Crystal record: TiMo4Te6Se4 (P3m1)

TiMo4Te6Se4 was built from TiPd4Te6Se4 (P3m1; itself made from PdTe2 by substitution) by replacing Pd by Mo.

We optimised the atoms and lattice with plane-wave rev-vdW-DF2 in VASP, keeping the symmetry. We then ran r2SCAN+rVV10 (VASP) on the result.

Computing times, on virtual CPUs of a shared server
Method | k-points | One run
rev-vdW-DF2 (VASP) | 10×10×1 | 2.4 min on 8 CPUs
r2SCAN+rVV10 (VASP) | 10×10×1 | 27 min on 6 CPUs
One run is the wall time to compute the 15-atom cell from scratch, at fixed geometry with those k-points, plus any analysis of its bands, orbitals and charges, which differs between methods.

The cell's proportions changed by 45% as it relaxed. A machine-learned potential finds that this structure, once disturbed, distorts and gains at least 115 meV per atom. The density of states is a broadened average over interpolated bands, and can be 20% or more from the value at the Fermi level itself. A review of the runs doubts the density of states, as the average over energy may be far from the value at the Fermi level itself, and can even change the other way.

The crystal is trigonal (P3m1). Its primitive cell in POSCAR format:
TiMo4Te6Se4
1.0
3.4689 0 0
-1.7344 3.0041 0
0 0 33.7272
Ti Se Mo Te
1 4 4 6
Direct
0 0 0.7885
0.3333 0.6667 0.2658
0.6667 0.3333 0.3496
0.6667 0.3333 0.5468
0.3333 0.6667 0.6429
0 0 0.0012
0 0 0.2187
0 0 0.3968
0 0 0.5949
0.3333 0.6667 0.0567
0.6667 0.3333 0.162
0.3333 0.6667 0.4533
0.6667 0.3333 0.7334
0.3333 0.6667 0.8436
0.6667 0.3333 0.9458

Property | Method and value
Formation energy (eV/atom) | rev-vdW-DF2 gives −0.325
Volume per atom (Å³) | rev-vdW-DF2 gives 23.43
Density of states within 0.4 eV of E_F (states/eV per atom) | rev-vdW-DF2 gives 0.56, r2SCAN+rVV10 gives 0.50

It has no band gap in rev-vdW-DF2.